Li6HgO4 (P42/nmc)

This crystal was derived from Li6ZnO4 (P42/nmc) by replacing Zn by Hg.

Structure relaxed by PBE in the program VASP. Also run on that structure: the hybrid HSE06 (VASP) and SCAN (VASP). Relaxed separately: the machine-learned potential MACE-MPA-0.

Computing times, on virtual CPUs of a shared server
Method | k-points | One run
PBE (VASP) | 3×3×4 | 1.7 min on 1 CPU
SCAN (VASP) | 3×3×4 | 4.6 min on 2 CPUs
HSE06 (VASP) | 2×2×2 | 5.5 min on 2 CPUs
MACE-MPA-0 | n/a | 1.3 s on 1 CPU
One run is the wall time to compute the 22-atom cell from scratch, at fixed geometry with those k-points, plus any analysis of its bands, orbitals and charges, which differs between methods.

A machine-learned potential finds that this structure, once disturbed, distorts and gains at least 6 meV per atom. Spin-orbit coupling is left out of the properties listed below, though the crystal holds Hg.

Property | Method and value
Band gap (eV) | PBE gives 1.87, HSE06 gives 3.29, SCAN gives 2.19
Formation energy (eV/atom) | PBE gives −1.563
Volume per atom (Å³) | PBE gives 10.38, MACE-MPA-0 gives 10.46
Harmonic-mean electron mass (m_e) | PBE gives 0.543, SCAN gives 0.584
Harmonic-mean hole mass (m_e) | PBE gives 2.11, SCAN gives 2.41
Mean electronic permittivity | PBE gives 3.93
Highest TO phonon at Γ (cm⁻¹) | PBE gives 634, MACE-MPA-0 gives 581

In PBE the gap is direct; the valence edge is mainly O p.

At 0 K, PBE finds it unstable against strain.

{"space_group": "P42/nmc (No. 137, origin choice 1)", "abc_angstrom": [6.884, 6.884, 4.818], "angles": [90, 90, 90], "sites": [["Li", "4d", 0, 0.5, 0.0021], ["Li", "8f", 0.2123, 0.2123, 0], ["O", "8g", 0.2794, 0, 0.246], ["Hg", "2b", 0, 0, 0.5]]}

Hg has 4 O at 2.28 Å.